Relaxed structures: Ga4Sb3Bi

In Ga4Sb3Bi, a fraction x of the Ga atoms was replaced by Al. Every composition used one cell of 8 atoms with 4 of these sites, and the atoms and the lattice relaxed.

Ga4Sb3Bi (Pmm2), relaxed in r2SCAN (VASP):
{"group": "Pmm2", "cell": {"a": 4.377, "b": 8.772, "c": 6.177}, "sites": [["Bi", "1c", 0.5, 0, 0.251], ["Ga", "1a", 0, 0, 0.9891], ["Ga", "1b", 0, 0.5, 0.0029], ["Ga", "2h", 0.5, 0.2557, 0.5033], ["Sb", "1d", 0.5, 0.5, 0.2498], ["Sb", "2g", 0, 0.253, 0.7503]]}

Al2Ga2Sb3Bi (Pmm2), relaxed in r2SCAN (VASP):
{"group": "Pmm2", "cell": {"a": 4.393, "b": 8.792, "c": 6.191}, "sites": [["Al", "1a", 0, 0, 0.9902], ["Al", "1b", 0, 0.5, 0.003], ["Bi", "1c", 0.5, 0, 0.2509], ["Ga", "2h", 0.5, 0.2552, 0.5034], ["Sb", "1d", 0.5, 0.5, 0.2509], ["Sb", "2g", 0, 0.2529, 0.7491]]}

Al2Ga2Sb3Bi (Pmm2), relaxed in PBE+D3(BJ) (CP2K):
{"group": "Pmm2", "cell": {"a": 4.394, "b": 8.785, "c": 6.182}, "sites": [["Al", "1a", 0, 0, 0.9895], ["Al", "1b", 0, 0.5, 0.0028], ["Bi", "1c", 0.5, 0, 0.2496], ["Ga", "2h", 0.5, 0.2555, 0.5043], ["Sb", "1d", 0.5, 0.5, 0.2488], ["Sb", "2g", 0, 0.253, 0.7503]]}

Al4Sb3Bi (Pmm2), relaxed in r2SCAN (VASP):
{"group": "Pmm2", "cell": {"a": 4.405, "b": 8.812, "c": 6.217}, "sites": [["Al", "1a", 0, 0, 0.9912], ["Al", "1b", 0, 0.5, 0.0027], ["Al", "2h", 0.5, 0.2547, 0.503], ["Bi", "1c", 0.5, 0, 0.2505], ["Sb", "1d", 0.5, 0.5, 0.2496], ["Sb", "2g", 0, 0.2527, 0.75]]}

Al4Sb3Bi (Pmm2), relaxed in PBE+D3(BJ) (CP2K):
{"group": "Pmm2", "cell": {"a": 4.392, "b": 8.785, "c": 6.191}, "sites": [["Al", "1a", 0, 0, 0.9905], ["Al", "1b", 0, 0.5, 0.0029], ["Al", "2h", 0.5, 0.255, 0.5032], ["Bi", "1c", 0.5, 0, 0.2506], ["Sb", "1d", 0.5, 0.5, 0.2494], ["Sb", "2g", 0, 0.253, 0.75]]}
